Relaxed structures: AmI2

In AmI2, one I atom in 16 (3-fold site) was replaced by Se or Br. All runs used one cell of 24 atoms, in which the atoms and the lattice relaxed.

AmI2 (P21/c), spin-polarized, relaxed in PBEsol:
{"group": "P2_1/c", "cell": {"a": 7.238, "b": 8.059, "c": 7.684, "beta": 97.52}, "sites": [["Am", "4e", 0.2031, 0.5564, 0.8092], ["I", "4e", 0.089, 0.2224, 0.0024], ["I", "4e", 0.4012, 0.611, 0.21]]}

AmI2 (P21/c), spin-polarized, relaxed in r2SCAN:
{"group": "P2_1/c", "cell": {"a": 7.65, "b": 8.224, "c": 7.927, "beta": 98.63}, "sites": [["Am", "4e", 0.2106, 0.5544, 0.8072], ["I", "4e", 0.077, 0.2292, 0.0055], ["I", "4e", 0.4073, 0.6153, 0.2075]]}

Se substituting for I (3-fold site) in AmI2 (P21/c), 1 in 16, spin-polarized, relaxed in PBEsol:
24
Lattice="6.1276 0.0119 7.6001 -7.1465 7.9665 -0.0518 -7.2461 -8.0555 0.0034" pbc="T T T"
I -6.551 -6.306 0.014
I -6.64 1.784 0.046
Am -8.811 -4.508 1.432
Se -4.578 -3.08 1.421
Am -9.188 3.591 1.404
I -4.463 4.848 1.59
Am -5.884 -0.691 2.241
I -10.442 0.791 2.158
I -3.124 0.88 2.151
Am 1.101 -0.485 2.364
I -8.322 -2.279 3.744
I -1.169 -2.257 3.811
I -7.137 2.144 3.762
I 0.152 2.205 3.824
Am -9.369 0.373 5.187
Am -2.176 0.426 5.223
I -5.046 -0.96 5.356
I 2.127 -0.874 5.403
I -3.7 3.109 5.863
I -3.739 -4.931 5.992
Am 0.628 4.422 6.162
Am 0.639 -3.526 6.348
I -1.698 6.175 7.548
I -1.791 -1.777 7.577

Se substituting for I (3-fold site) in AmI2 (P21/c), 1 in 16, spin-polarized, relaxed in r2SCAN:
24
Lattice="6.4193 0.0078 7.7799 -7.5379 8.1114 -0.0163 -7.6557 -8.2132 0.0603" pbc="T T T"
I -7.019 -6.365 0.095
I -7.073 1.847 0.098
Se -4.779 -3.078 1.454
Am -9.747 3.703 1.508
Am -9.407 -4.605 1.557
I -4.689 4.964 1.633
Am -6.179 -0.712 2.334
I -11.08 0.861 2.301
I -3.376 0.908 2.266
Am 1.213 -0.474 2.41
I -8.73 -2.294 3.888
I -1.159 -2.248 3.913
I -7.623 2.119 3.941
I 0.023 2.183 3.952
Am -9.963 0.363 5.4
Am -2.394 0.401 5.416
I -5.319 -1.036 5.523
I 2.277 -0.935 5.506
I -3.991 3.117 6.087
I -4.045 -5.071 6.215
Am 0.668 4.473 6.317
Am 0.698 -3.605 6.536
I -1.746 6.247 7.746
I -1.853 -1.891 7.791

Br substituting for I (3-fold site) in AmI2 (P21/c), 1 in 16, spin-polarized, relaxed in PBEsol:
24
Lattice="6.1618 0.0088 7.6334 -7.1995 7.9862 -0.0449 -7.2726 -8.0516 -0.0044" pbc="T T T"
I -6.604 -6.244 0.029
I -7.875 -1.84 -0.023
I -6.623 1.761 0.033
Am -8.944 -4.507 1.449
Br -4.494 -3.04 1.387
Am -9.023 3.534 1.408
I -4.542 4.878 1.606
I -10.506 0.852 2.189
I -3.172 0.854 2.193
Am -5.995 -0.581 2.305
Am 1.095 -0.45 2.375
I -8.387 -2.252 3.759
I -1.199 -2.264 3.797
I -7.143 2.145 3.777
I 0.109 2.231 3.847
Am -9.442 0.407 5.233
Am -2.183 0.416 5.266
I -5.057 -0.969 5.378
I 2.128 -0.884 5.42
I -3.723 3.097 5.95
I -3.794 -4.93 6.034
Am 0.608 -3.569 6.186
Am 0.599 4.448 6.195
I -1.718 6.219 7.584

Br substituting for I (3-fold site) in AmI2 (P21/c), 1 in 16, spin-polarized, relaxed in r2SCAN:
24
Lattice="6.439 0.0073 7.8188 -7.5824 8.1513 0 -7.6637 -8.2217 0.0489" pbc="T T T"
I -7.042 -6.324 0.103
I -7.061 1.844 0.094
Br -4.707 -3.071 1.431
Am -9.559 3.635 1.529
Am -9.482 -4.592 1.574
I -4.751 5.009 1.655
I -11.126 0.919 2.348
I -3.408 0.896 2.298
Am -6.291 -0.581 2.396
Am 1.202 -0.446 2.423
I -8.782 -2.257 3.909
I -1.202 -2.257 3.897
I -7.631 2.137 3.97
I -0.002 2.216 3.985
I -5.319 -1.039 5.539
I 2.253 -0.938 5.545
Am -10.034 0.398 5.465
Am -2.398 0.408 5.458
I -4.014 3.123 6.188
I -4.08 -5.072 6.27
Am 0.649 -3.661 6.354
Am 0.641 4.521 6.355
I -1.769 -1.926 7.829
I -1.771 6.3 7.798
